Relaxed structures: BN

Films of BN with (110) faces were cut to different thicknesses. Each has the bulk's composition, and bare surfaces. The in-plane lattice was held at the bulk's, and all atoms relaxed.

The (110) surface of BN (F-43m), 16.6 Å film, relaxed in PBE (VASP):
26
Lattice="3.6256 0 0 0 2.5637 0 0 0 28.3519" pbc="T T F"
N 0.971 0 6.487
B 1.636 1.282 6.703
B 0.001 0 7.709
N 2.747 1.282 7.733
N 0.913 0 9.049
B 1.816 1.282 9.06
B 0.012 0 10.327
N 2.731 1.282 10.327
N 0.917 0 11.612
B 1.822 1.282 11.612
B 0.011 0 12.894
N 2.73 1.282 12.893
N 0.917 0 14.176
B 1.823 1.282 14.176
B 0.011 0 15.458
N 2.73 1.282 15.458
N 0.917 0 16.739
B 1.822 1.282 16.74
B 0.012 0 18.025
N 2.731 1.282 18.024
N 0.913 0 19.303
B 1.816 1.282 19.292
B 0.001 0 20.643
N 2.747 1.282 20.619
B 1.636 1.282 21.649
N 0.971 0 21.865
